Relaxed structures: SiGe

A uniaxial stress strained SiGe along [001]. Positive strain is tensile. The atoms and the rest of the lattice relaxed, so that the only stress is the imposed one.

SiGe (F-43m), relaxed in HSE06 (our DFT code):
{"group": "F-43m", "cell": {"a": 5.551}, "sites": [["Ge", "4a", 0, 0, 0], ["Si", "4c", 0.25, 0.25, 0.25]]}

SiGe (F-43m), -1.2% uniaxial strain along [001], relaxed in HSE06 (our DFT code):
{"group": "I-4m2", "cell": {"a": 3.938, "c": 5.485}, "sites": [["Ge", "2a", 0, 0, 0], ["Si", "2d", 0, 0.5, 0.75]]}

SiGe (F-43m), -1.2% uniaxial strain along [001], relaxed in PBEsol (our DFT code):
{"group": "I-4m2", "cell": {"a": 3.931, "c": 5.474}, "sites": [["Ge", "2a", 0, 0, 0], ["Si", "2d", 0, 0.5, 0.75]]}

SiGe (F-43m), -1.2% uniaxial strain along [001], relaxed in r2SCAN (our DFT code):
{"group": "I-4m2", "cell": {"a": 3.934, "c": 5.479}, "sites": [["Ge", "2a", 0, 0, 0], ["Si", "2d", 0, 0.5, 0.75]]}

SiGe (F-43m), -1.2% uniaxial strain along [001], relaxed in LDA (Quantum ESPRESSO):
{"group": "I-4m2", "cell": {"a": 3.9, "c": 5.43}, "sites": [["Ge", "2a", 0, 0, 0], ["Si", "2d", 0, 0.5, 0.75]]}

SiGe (F-43m), -2.4% uniaxial strain along [001], relaxed in HSE06 (our DFT code):
{"group": "I-4m2", "cell": {"a": 3.951, "c": 5.418}, "sites": [["Ge", "2a", 0, 0, 0], ["Si", "2d", 0, 0.5, 0.75]]}

SiGe (F-43m), -2.4% uniaxial strain along [001], relaxed in PBEsol (our DFT code):
{"group": "I-4m2", "cell": {"a": 3.945, "c": 5.407}, "sites": [["Ge", "2a", 0, 0, 0], ["Si", "2d", 0, 0.5, 0.75]]}

SiGe (F-43m), -2.4% uniaxial strain along [001], relaxed in r2SCAN (our DFT code):
{"group": "I-4m2", "cell": {"a": 3.947, "c": 5.412}, "sites": [["Ge", "2a", 0, 0, 0], ["Si", "2d", 0, 0.5, 0.75]]}

SiGe (F-43m), -2.4% uniaxial strain along [001], relaxed in LDA (Quantum ESPRESSO):
{"group": "I-4m2", "cell": {"a": 3.914, "c": 5.364}, "sites": [["Ge", "2a", 0, 0, 0], ["Si", "2d", 0, 0.5, 0.75]]}

SiGe (F-43m), -3.6% uniaxial strain along [001], relaxed in HSE06 (our DFT code):
{"group": "I-4m2", "cell": {"a": 3.965, "c": 5.351}, "sites": [["Ge", "2a", 0, 0, 0], ["Si", "2d", 0, 0.5, 0.75]]}

SiGe (F-43m), -3.6% uniaxial strain along [001], relaxed in PBEsol (our DFT code):
{"group": "I-4m2", "cell": {"a": 3.96, "c": 5.341}, "sites": [["Ge", "2a", 0, 0, 0], ["Si", "2d", 0, 0.5, 0.75]]}

SiGe (F-43m), -3.6% uniaxial strain along [001], relaxed in r2SCAN (our DFT code):
{"group": "I-4m2", "cell": {"a": 3.961, "c": 5.346}, "sites": [["Ge", "2a", 0, 0, 0], ["Si", "2d", 0, 0.5, 0.75]]}

SiGe (F-43m), -3.6% uniaxial strain along [001], relaxed in LDA (Quantum ESPRESSO):
{"group": "I-4m2", "cell": {"a": 3.929, "c": 5.298}, "sites": [["Ge", "2a", 0, 0, 0], ["Si", "2d", 0, 0.5, 0.75]]}

SiGe (F-43m), -3.6% uniaxial strain along [001], other dimensions held, relaxed in HSE06 (our DFT code):
{"group": "I-4m2", "cell": {"a": 3.925, "c": 5.351}, "sites": [["Ge", "2a", 0, 0, 0], ["Si", "2d", 0, 0.5, 0.75]]}

SiGe (F-43m), -3.6% uniaxial strain along [001], other dimensions held, relaxed in PBEsol (our DFT code):
{"group": "I-4m2", "cell": {"a": 3.917, "c": 5.341}, "sites": [["Ge", "2a", 0, 0, 0], ["Si", "2d", 0, 0.5, 0.75]]}

SiGe (F-43m), -3.6% uniaxial strain along [001], other dimensions held, relaxed in r2SCAN (our DFT code):
{"group": "I-4m2", "cell": {"a": 3.921, "c": 5.346}, "sites": [["Ge", "2a", 0, 0, 0], ["Si", "2d", 0, 0.5, 0.75]]}

SiGe (F-43m), -3.6% uniaxial strain along [001], other dimensions held, relaxed in LDA (Quantum ESPRESSO):
{"group": "I-4m2", "cell": {"a": 3.887, "c": 5.298}, "sites": [["Ge", "2a", 0, 0, 0], ["Si", "2d", 0, 0.5, 0.75]]}
